Relaxed structures: TaTi3Si2Ge2

In TaTi3Si2Ge2, one Ta atom in 4 was replaced by Zr, Nb or Mo. All runs used one cell of 32 atoms, in which the atoms and the lattice relaxed.

Zr substituting for Ta in TaTi3Si2Ge2 (Pmm2), 1 in 4, relaxed in r2SCAN:
{"group": "Fmm2", "cell": {"a": 9.137, "b": 14.636, "c": 14.995}, "sites": [["Ge", "8b", 0.25, 0.25, 0.2764], ["Ge", "8c", 0, 0.1249, 0.7792], ["Ge", "8c", 0, 0.127, 0.2774], ["Ge", "8d", 0.2454, 0, 0.776], ["Si", "8b", 0.25, 0.25, 0.0244], ["Si", "8c", 0, 0.1234, 0.5227], ["Si", "8c", 0, 0.13, 0.0213], ["Si", "8d", 0.2284, 0, 0.5252], ["Ta", "4a", 0, 0, 0.6484], ["Ta", "8c", 0, 0.2484, 0.6461], ["Ti", "4a", 0, 0, 0.4011], ["Ti", "4a", 0, 0, 0.9082], ["Ti", "8c", 0, 0.2481, 0.4044], ["Ti", "16e", 0.2467, 0.127, 0.6465], ["Ti", "16e", 0.2493, 0.1249, 0.9046], ["Zr", "4a", 0, 0, 0.1437]]}

Zr substituting for Ta in TaTi3Si2Ge2 (Pmm2), 1 in 4, relaxed in PBEsol:
{"group": "Fmm2", "cell": {"a": 8.996, "b": 14.521, "c": 15.0}, "sites": [["Ge", "8b", 0.25, 0.25, 0.4757], ["Ge", "8c", 0, 0.125, 0.978], ["Ge", "8c", 0, 0.1269, 0.4777], ["Ge", "8d", 0.2465, 0, 0.9753], ["Si", "8b", 0.25, 0.25, 0.2236], ["Si", "8c", 0, 0.1243, 0.7217], ["Si", "8c", 0, 0.1282, 0.2205], ["Si", "8d", 0.238, 0, 0.7242], ["Ta", "4a", 0, 0, 0.8463], ["Ta", "8c", 0, 0.2494, 0.8451], ["Ti", "4a", 0, 0, 0.1061], ["Ti", "4a", 0, 0, 0.6019], ["Ti", "8c", 0, 0.249, 0.6039], ["Ti", "16e", 0.2467, 0.1268, 0.8459], ["Ti", "16e", 0.2492, 0.1251, 0.1036], ["Zr", "4a", 0, 0, 0.3446]]}

Nb substituting for Ta in TaTi3Si2Ge2 (Pmm2), 1 in 4, relaxed in r2SCAN:
{"group": "Fmm2", "cell": {"a": 9.096, "b": 14.53, "c": 14.998}, "sites": [["Ge", "8b", 0.25, 0.25, 0.2755], ["Ge", "8c", 0, 0.1249, 0.7774], ["Ge", "8c", 0, 0.1252, 0.2778], ["Ge", "8d", 0.2496, 0, 0.2756], ["Nb", "4a", 0, 0, 0.1457], ["Si", "8b", 0.25, 0.25, 0.0252], ["Si", "8c", 0, 0.125, 0.0228], ["Si", "8c", 0, 0.1252, 0.5229], ["Si", "8d", 0.2496, 0, 0.0251], ["Ta", "4a", 0, 0, 0.6453], ["Ta", "8c", 0, 0.2497, 0.1456], ["Ti", "4a", 0, 0, 0.4055], ["Ti", "4a", 0, 0, 0.9053], ["Ti", "8c", 0, 0.2499, 0.9053], ["Ti", "16e", 0.2494, 0.1252, 0.6469], ["Ti", "16e", 0.25, 0.1251, 0.4041]]}

Nb substituting for Ta in TaTi3Si2Ge2 (Pmm2), 1 in 4, relaxed in PBEsol:
{"group": "Fmm2", "cell": {"a": 8.986, "b": 14.415, "c": 14.985}, "sites": [["Ge", "8b", 0.25, 0.25, 0.4749], ["Ge", "8c", 0, 0.1249, 0.977], ["Ge", "8c", 0, 0.1251, 0.4772], ["Ge", "8d", 0.2494, 0, 0.4749], ["Nb", "4a", 0, 0, 0.345], ["Si", "8b", 0.25, 0.25, 0.2244], ["Si", "8c", 0, 0.1249, 0.2218], ["Si", "8c", 0, 0.1252, 0.7218], ["Si", "8d", 0.2489, 0, 0.2243], ["Ta", "4a", 0, 0, 0.8445], ["Ta", "8c", 0, 0.2496, 0.3449], ["Ti", "4a", 0, 0, 0.1043], ["Ti", "4a", 0, 0, 0.6047], ["Ti", "8c", 0, 0.2498, 0.1044], ["Ti", "16e", 0.2494, 0.1251, 0.8464], ["Ti", "16e", 0.25, 0.1251, 0.6031]]}

Mo substituting for Ta in TaTi3Si2Ge2 (Pmm2), 1 in 4, relaxed in r2SCAN:
{"group": "Fmm2", "cell": {"a": 9.093, "b": 14.462, "c": 14.979}, "sites": [["Ge", "8b", 0.25, 0.25, 0.2751], ["Ge", "8c", 0, 0.1214, 0.2768], ["Ge", "8c", 0, 0.1242, 0.7774], ["Ge", "8d", 0.2484, 0, 0.2756], ["Mo", "4a", 0, 0, 0.1422], ["Si", "8b", 0.25, 0.25, 0.0259], ["Si", "8c", 0, 0.1242, 0.0231], ["Si", "8c", 0, 0.1271, 0.5233], ["Si", "8d", 0.24, 0, 0.0253], ["Ta", "4a", 0, 0, 0.6437], ["Ta", "8c", 0, 0.2485, 0.1468], ["Ti", "4a", 0, 0, 0.409], ["Ti", "4a", 0, 0, 0.905], ["Ti", "8c", 0, 0.2495, 0.9043], ["Ti", "16e", 0.2495, 0.125, 0.4039], ["Ti", "16e", 0.25, 0.1241, 0.1474]]}

Mo substituting for Ta in TaTi3Si2Ge2 (Pmm2), 1 in 4, relaxed in PBEsol:
{"group": "Fmm2", "cell": {"a": 8.988, "b": 14.343, "c": 14.972}, "sites": [["Ge", "8b", 0.25, 0.25, 0.2753], ["Ge", "8c", 0, 0.1215, 0.2767], ["Ge", "8c", 0, 0.124, 0.778], ["Ge", "8d", 0.2493, 0, 0.2758], ["Mo", "4a", 0, 0, 0.1422], ["Si", "8b", 0.25, 0.25, 0.0258], ["Si", "8c", 0, 0.1246, 0.023], ["Si", "8c", 0, 0.1266, 0.5228], ["Si", "8d", 0.2446, 0, 0.0251], ["Ta", "4a", 0, 0, 0.6441], ["Ta", "8c", 0, 0.2491, 0.1468], ["Ti", "4a", 0, 0, 0.408], ["Ti", "4a", 0, 0, 0.9056], ["Ti", "8c", 0, 0.2498, 0.9042], ["Ti", "16e", 0.2494, 0.125, 0.4037], ["Ti", "16e", 0.2497, 0.1241, 0.1476]]}
